Mg2Hg3SeTe4 (Imm2)

This crystal was modelled from Cd2Hg3SeTe4 (Imm2; itself made from HgTe by substitution) by replacing Cd by Mg.

Structure relaxed by r2SCAN in the program VASP. Relaxed separately: PBEsol (VASP) and the machine-learned potential PET-MAD-S 1.6.

Computing times, on virtual CPUs of a shared server
Method | k-points | One run
r2SCAN (VASP) | 5×5×5 | 4.2 min on 8 CPUs
PBEsol (VASP) | 5×5×5 | 3.7 min on 1 CPU
PET-MAD-S 1.6 | n/a | under 1 s on 1 CPU
One run is the wall time to compute the 10-atom cell from scratch, at fixed geometry with those k-points, plus any analysis of its bands, orbitals and charges, which differs between methods.

Spin-orbit coupling is left out of the properties listed below, though the crystal holds Hg and Te.

Band gap (eV): r2SCAN gives 0.50, PBEsol gives 0.14
Formation energy (eV/atom): r2SCAN gives −0.535, PBEsol gives −0.412, PET-MAD-S 1.6 gives −0.565
Volume per atom (Å³): r2SCAN gives 33.59, PBEsol gives 32.94, PET-MAD-S 1.6 gives 33.60
Bulk modulus (GPa): PET-MAD-S 1.6 gives 39
Harmonic-mean electron mass (m_e): r2SCAN gives 0.065
Harmonic-mean hole mass (m_e): r2SCAN gives 0.14

In r2SCAN the gap is direct; the valence edge is mainly Te p and Se p; the conduction edge is mainly Hg s and Te s.

At 0 K, PET-MAD-S 1.6 finds no imaginary vibration in a supercell of 40 atoms.

The crystal is orthorhombic (Imm2). Its primitive cell in POSCAR format:
Mg2Hg3SeTe4
1.0
-4.586 0 0
0 0 -6.4359
2.293 -11.3794 -3.218
Se Mg Te Hg
1 2 4 3
Direct
0.5 0.7493 0
0.2012 0.8015 0.4024
0.7988 0.2039 0.5976
0.0994 0.1465 0.1988
0.6996 0.5579 0.3992
0.3004 0.957 0.6008
0.9006 0.3453 0.8012
0 0.9798 0
0.5958 0.4086 0.1915
0.4042 0.6001 0.8085

Mg has 4 Te at 2.78 to 2.80 Å.